Crystal record: CsRb3As4O8 (Pm)

This crystal was modelled from KAsO2 (Pbcm) by replacing K by Cs, then replacing Cs by Rb, then replacing 25% of the Rb by Cs in an ordered pattern.

Method
The geometry is from r2SCAN (VASP, 520 eV cutoff) under symmetry constraints. Single-point runs followed with the hybrid HSE06@PBE (GPAW). Values from PBEsol (Quantum ESPRESSO) follow a separate relaxation.

Computing times, on virtual CPUs of a shared server
Method | k-points | One run
r2SCAN (VASP) | 3×3×5 | not given
r2SCAN (GPAW) | 3×3×5 | 12 min on 8 CPUs
PBEsol (Quantum ESPRESSO) | 3×3×5 | not given
SCAN (VASP) | 3×3×5 | not given
HSE06@PBE (GPAW) | 2×2×3 | 2.5 min on 6 CPUs
One run is the wall time to compute the 16-atom cell from scratch, at fixed geometry with those k-points, plus any analysis of its bands, orbitals and charges, which differs between methods.

The HSE06@PBE k-mesh misses a band edge, which was reached by a step of 0.09 eV along the r2SCAN bands.

Structure
The crystal is monoclinic (Pm). Its primitive cell in POSCAR format:
CsRb3As4O8
1.0
-0.1234 0 7.5314
-7.9181 0 0.1283
0 -5.5209 0
O Cs Rb As
8 1 3 4
Direct
0.2658 0.7549 0.5021
0.7349 0.2485 0.9997
0.7349 0.2485 0.5003
0.2658 0.7549 0.9979
0.7432 0.5411 0.25
0.2798 0.0411 0.25
0.7127 0.9582 0.75
0.2631 0.4629 0.75
0.3675 0.3975 0.25
0.3524 0.0994 0.75
0.6393 0.5984 0.75
0.642 0.8963 0.25
0.8578 0.3528 0.25
0.1443 0.6484 0.75
0.8454 0.1276 0.75
0.1511 0.8696 0.25

Stability
At 0 K, the machine-learned potential MACE-MPA-0+D3(BJ) finds no imaginary vibration in a supercell of 32 atoms. Its r2SCAN energy of mixing from RbAsO2 and CsAsO2 in the Pbcm structure is +5 meV/atom.

Properties
Property | r2SCAN | HSE06@PBE | PBEsol
Band gap (eV) | 4.25 | 5.16 | 3.74
Formation energy (eV/atom) | −1.667 | n/a | −1.512
Volume per atom (Å³) | 20.57 | n/a | 20.36

In r2SCAN the gap is direct; the valence edge is mainly O p; the conduction edge is mainly O p and As p.